Relaxed structures: HfZr3Sn2N2

In HfZr3Sn2N2, one Zr atom in 12 (site 1 of 3) was replaced by Na or Ti. All runs used one cell of 32 atoms, in which the atoms and the lattice relaxed.

HfZr3Sn2N2 (P3m1), relaxed in PBEsol:
{"group": "P3m1", "cell": {"a": 3.265, "c": 14.536}, "sites": [["Hf", "1a", 0, 0, 0.0003], ["N", "1c", "2/3", "1/3", 0.4145], ["N", "1c", "2/3", "1/3", 0.9194], ["Sn", "1a", 0, 0, 0.6654], ["Sn", "1b", "1/3", "2/3", 0.1636], ["Zr", "1a", 0, 0, 0.329], ["Zr", "1b", "1/3", "2/3", 0.4996], ["Zr", "1b", "1/3", "2/3", 0.8309]]}

HfZr3Sn2N2 (P3m1), relaxed in r2SCAN+SOC:
{"group": "P3m1", "cell": {"a": 3.296, "c": 14.593}, "sites": [["Hf", "1a", 0, 0, 0.0005], ["N", "1c", "2/3", "1/3", 0.4142], ["N", "1c", "2/3", "1/3", 0.9208], ["Sn", "1a", 0, 0, 0.6654], ["Sn", "1b", "1/3", "2/3", 0.1632], ["Zr", "1a", 0, 0, 0.3282], ["Zr", "1b", "1/3", "2/3", 0.4997], ["Zr", "1b", "1/3", "2/3", 0.8308]]}

HfZr3Sn2N2 (P3m1), relaxed in HSE06:
{"group": "P3m1", "cell": {"a": 3.281, "c": 14.592}, "sites": [["Hf", "1a", 0, 0, 0], ["N", "1b", "1/3", "2/3", 0.0806], ["N", "1b", "1/3", "2/3", 0.5853], ["Sn", "1a", 0, 0, 0.3347], ["Sn", "1c", "2/3", "1/3", 0.8361], ["Zr", "1a", 0, 0, 0.6706], ["Zr", "1c", "2/3", "1/3", 0.1692], ["Zr", "1c", "2/3", "1/3", 0.5007]]}

HfZr3Sn2N2 (P3m1), relaxed in HSE12s:
{"group": "P3m1", "cell": {"a": 3.281, "c": 14.569}, "sites": [["Hf", "1a", 0, 0, 0.0001], ["N", "1c", "2/3", "1/3", 0.0807], ["N", "1c", "2/3", "1/3", 0.5853], ["Sn", "1a", 0, 0, 0.3347], ["Sn", "1b", "1/3", "2/3", 0.836], ["Zr", "1a", 0, 0, 0.6704], ["Zr", "1b", "1/3", "2/3", 0.1691], ["Zr", "1b", "1/3", "2/3", 0.5009]]}

Na substituting for Zr (site 1 of 3) in HfZr3Sn2N2 (P3m1), 1 in 12, relaxed in r2SCAN:
{"group": "P3m1", "cell": {"a": 6.602, "c": 14.61}, "sites": [["Hf", "1a", 0, 0, 0.0014], ["Hf", "3d", 0.0005, 0.5002, 0.9997], ["N", "1b", "1/3", "2/3", 0.4114], ["N", "1b", "1/3", "2/3", 0.9206], ["N", "3d", 0.3347, 0.1674, 0.9208], ["N", "3d", 0.3417, 0.1708, 0.4142], ["Na", "1a", 0, 0, 0.3224], ["Sn", "1a", 0, 0, 0.6649], ["Sn", "1c", "2/3", "1/3", 0.1648], ["Sn", "3d", 0.0033, 0.5017, 0.6654], ["Sn", "3d", 0.1674, 0.3348, 0.1626], ["Zr", "1c", "2/3", "1/3", 0.5056], ["Zr", "1c", "2/3", "1/3", 0.8299], ["Zr", "3d", 0.1662, 0.3324, 0.4979], ["Zr", "3d", 0.1664, 0.3328, 0.8309], ["Zr", "3d", 0.503, 0.006, 0.3319]]}

Na substituting for Zr (site 1 of 3) in HfZr3Sn2N2 (P3m1), 1 in 12, relaxed in PBEsol:
{"group": "P3m1", "cell": {"a": 6.539, "c": 14.546}, "sites": [["Hf", "1a", 0, 0, 0.001], ["Hf", "3d", 0.0005, 0.5002, 0.9996], ["N", "1b", "1/3", "2/3", 0.4124], ["N", "1b", "1/3", "2/3", 0.9193], ["N", "3d", 0.3344, 0.1672, 0.9194], ["N", "3d", 0.3413, 0.1707, 0.4148], ["Na", "1a", 0, 0, 0.3222], ["Sn", "1a", 0, 0, 0.6651], ["Sn", "1c", "2/3", "1/3", 0.165], ["Sn", "3d", 0.0029, 0.5014, 0.6655], ["Sn", "3d", 0.1674, 0.3348, 0.1628], ["Zr", "1c", "2/3", "1/3", 0.5055], ["Zr", "1c", "2/3", "1/3", 0.8302], ["Zr", "3d", 0.1662, 0.3325, 0.4982], ["Zr", "3d", 0.1665, 0.333, 0.831], ["Zr", "3d", 0.5028, 0.0055, 0.3321]]}

Na substituting for Zr (site 1 of 3) in HfZr3Sn2N2 (P3m1), 1 in 12, relaxed in r2SCAN+SOC:
{"group": "P3m1", "cell": {"a": 6.602, "c": 14.598}, "sites": [["Hf", "1a", 0, 0, 0.0014], ["Hf", "3d", 0.0004, 0.5002, 0.9997], ["N", "1b", "1/3", "2/3", 0.4113], ["N", "1b", "1/3", "2/3", 0.9207], ["N", "3d", 0.3347, 0.1673, 0.9209], ["N", "3d", 0.3416, 0.1708, 0.4142], ["Na", "1a", 0, 0, 0.3223], ["Sn", "1a", 0, 0, 0.6649], ["Sn", "1c", "2/3", "1/3", 0.1648], ["Sn", "3d", 0.0034, 0.5017, 0.6654], ["Sn", "3d", 0.1675, 0.3349, 0.1625], ["Zr", "1c", "2/3", "1/3", 0.5056], ["Zr", "1c", "2/3", "1/3", 0.8298], ["Zr", "3d", 0.1662, 0.3324, 0.4979], ["Zr", "3d", 0.1664, 0.3328, 0.8308], ["Zr", "3d", 0.503, 0.0061, 0.3319]]}

Na substituting for Zr (site 1 of 3) in HfZr3Sn2N2 (P3m1), 1 in 12, relaxed in HSE06:
{"group": "P3m1", "cell": {"a": 6.577, "c": 14.588}, "sites": [["Hf", "1a", 0, 0, 0.001], ["Hf", "3d", 0.0006, 0.5003, 0.9994], ["N", "1b", "1/3", "2/3", 0.4115], ["N", "1b", "1/3", "2/3", 0.9195], ["N", "3d", 0.3351, 0.1675, 0.9196], ["N", "3d", 0.3416, 0.1708, 0.4144], ["Na", "1a", 0, 0, 0.3226], ["Sn", "1a", 0, 0, 0.6649], ["Sn", "1c", "2/3", "1/3", 0.1655], ["Sn", "3d", 0.0033, 0.5017, 0.6654], ["Sn", "3d", 0.1673, 0.3346, 0.1631], ["Zr", "1c", "2/3", "1/3", 0.5055], ["Zr", "1c", "2/3", "1/3", 0.8301], ["Zr", "3d", 0.1664, 0.3328, 0.831], ["Zr", "3d", 0.1664, 0.3329, 0.4976], ["Zr", "3d", 0.5029, 0.0058, 0.333]]}

Na substituting for Zr (site 1 of 3) in HfZr3Sn2N2 (P3m1), 1 in 12, relaxed in HSE12s:
{"group": "P3m1", "cell": {"a": 6.574, "c": 14.572}, "sites": [["Hf", "1a", 0, 0, 0.0009], ["Hf", "3d", 0.0005, 0.5002, 0.9992], ["N", "1b", "1/3", "2/3", 0.4116], ["N", "1b", "1/3", "2/3", 0.9193], ["N", "3d", 0.335, 0.1675, 0.9195], ["N", "3d", 0.3419, 0.171, 0.4148], ["Na", "1a", 0, 0, 0.323], ["Sn", "1a", 0, 0, 0.6648], ["Sn", "1c", "2/3", "1/3", 0.1655], ["Sn", "3d", 0.0034, 0.5017, 0.6653], ["Sn", "3d", 0.1672, 0.3345, 0.1632], ["Zr", "1c", "2/3", "1/3", 0.5053], ["Zr", "1c", "2/3", "1/3", 0.8301], ["Zr", "3d", 0.1663, 0.3327, 0.4974], ["Zr", "3d", 0.1664, 0.3328, 0.831], ["Zr", "3d", 0.5029, 0.0057, 0.3331]]}

Ti substituting for Zr (site 1 of 3) in HfZr3Sn2N2 (P3m1), 1 in 12, relaxed in r2SCAN:
{"group": "P3m1", "cell": {"a": 6.57, "c": 14.563}, "sites": [["Hf", "1a", 0, 0, 0.0004], ["Hf", "3d", 0.0019, 0.501, 0.0021], ["N", "1b", "1/3", "2/3", 0.4138], ["N", "1b", "1/3", "2/3", 0.9199], ["N", "3d", 0.3243, 0.1621, 0.4098], ["N", "3d", 0.3359, 0.168, 0.9216], ["Sn", "1a", 0, 0, 0.665], ["Sn", "1c", "2/3", "1/3", 0.1636], ["Sn", "3d", 0.0002, 0.5001, 0.6647], ["Sn", "3d", 0.1624, 0.3249, 0.166], ["Ti", "1a", 0, 0, 0.3371], ["Zr", "1c", "2/3", "1/3", 0.4983], ["Zr", "1c", "2/3", "1/3", 0.8306], ["Zr", "3d", 0.1661, 0.3323, 0.4983], ["Zr", "3d", 0.1664, 0.3328, 0.831], ["Zr", "3d", 0.5003, 0.0005, 0.3274]]}

Ti substituting for Zr (site 1 of 3) in HfZr3Sn2N2 (P3m1), 1 in 12, relaxed in PBEsol:
{"group": "P3m1", "cell": {"a": 6.509, "c": 14.495}, "sites": [["Hf", "1a", 0, 0, 0.0005], ["Hf", "3d", 0.0013, 0.5007, 0.0018], ["N", "1b", "1/3", "2/3", 0.414], ["N", "1b", "1/3", "2/3", 0.9191], ["N", "3d", 0.3251, 0.1626, 0.4105], ["N", "3d", 0.335, 0.1675, 0.9202], ["Sn", "1a", 0, 0, 0.665], ["Sn", "1c", "2/3", "1/3", 0.164], ["Sn", "3d", 0.1629, 0.3259, 0.1663], ["Sn", "3d", 0.5001, 0.0001, 0.6647], ["Ti", "1a", 0, 0, 0.3371], ["Zr", "1c", "2/3", "1/3", 0.498], ["Zr", "1c", "2/3", "1/3", 0.8308], ["Zr", "3d", 0.1661, 0.3323, 0.4982], ["Zr", "3d", 0.1665, 0.333, 0.8311], ["Zr", "3d", 0.5001, 0.0002, 0.3281]]}

Ti substituting for Zr (site 1 of 3) in HfZr3Sn2N2 (P3m1), 1 in 12, relaxed in r2SCAN+SOC:
{"group": "P3m1", "cell": {"a": 6.569, "c": 14.552}, "sites": [["Hf", "1a", 0, 0, 0.0004], ["Hf", "3d", 0.0019, 0.501, 0.0023], ["N", "1b", "1/3", "2/3", 0.4136], ["N", "1b", "1/3", "2/3", 0.9201], ["N", "3d", 0.3243, 0.1621, 0.4097], ["N", "3d", 0.3359, 0.1679, 0.9218], ["Sn", "1a", 0, 0, 0.665], ["Sn", "1c", "2/3", "1/3", 0.1635], ["Sn", "3d", 0.0002, 0.5001, 0.6647], ["Sn", "3d", 0.1624, 0.3248, 0.1659], ["Ti", "1a", 0, 0, 0.3368], ["Zr", "1c", "2/3", "1/3", 0.4983], ["Zr", "1c", "2/3", "1/3", 0.8306], ["Zr", "3d", 0.1662, 0.3324, 0.4983], ["Zr", "3d", 0.1664, 0.3328, 0.831], ["Zr", "3d", 0.5003, 0.0006, 0.3273]]}

Ti substituting for Zr (site 1 of 3) in HfZr3Sn2N2 (P3m1), 1 in 12, relaxed in HSE06:
{"group": "P3m1", "cell": {"a": 6.538, "c": 14.556}, "sites": [["Hf", "1a", 0, 0, 0], ["Hf", "3d", 0.0018, 0.5009, 0.0017], ["N", "1b", "1/3", "2/3", 0.4146], ["N", "1b", "1/3", "2/3", 0.9186], ["N", "3d", 0.3249, 0.1624, 0.41], ["N", "3d", 0.3361, 0.1681, 0.9203], ["Sn", "1a", 0, 0, 0.665], ["Sn", "1c", "2/3", "1/3", 0.1643], ["Sn", "3d", 0.0004, 0.5002, 0.6646], ["Sn", "3d", 0.1625, 0.3249, 0.1665], ["Ti", "1a", 0, 0, 0.3387], ["Zr", "1c", "2/3", "1/3", 0.498], ["Zr", "1c", "2/3", "1/3", 0.8306], ["Zr", "3d", 0.0002, 0.5001, 0.3282], ["Zr", "3d", 0.1661, 0.3322, 0.498], ["Zr", "3d", 0.1663, 0.3326, 0.8312]]}

Ti substituting for Zr (site 1 of 3) in HfZr3Sn2N2 (P3m1), 1 in 12, relaxed in HSE12s:
{"group": "P3m1", "cell": {"a": 6.536, "c": 14.535}, "sites": [["Hf", "1a", 0, 0, 0], ["Hf", "3d", 0.0017, 0.5009, 0.0016], ["N", "1b", "1/3", "2/3", 0.4144], ["N", "1b", "1/3", "2/3", 0.9187], ["N", "3d", 0.3238, 0.1619, 0.4099], ["N", "3d", 0.3359, 0.168, 0.9202], ["Sn", "1a", 0, 0, 0.665], ["Sn", "1c", "2/3", "1/3", 0.1644], ["Sn", "3d", 0.0002, 0.5001, 0.6646], ["Sn", "3d", 0.1624, 0.3248, 0.1666], ["Ti", "1a", 0, 0, 0.3392], ["Zr", "1c", "2/3", "1/3", 0.4977], ["Zr", "1c", "2/3", "1/3", 0.8307], ["Zr", "3d", 0.0001, 0.5, 0.3283], ["Zr", "3d", 0.1662, 0.3325, 0.498], ["Zr", "3d", 0.1663, 0.3327, 0.8312]]}
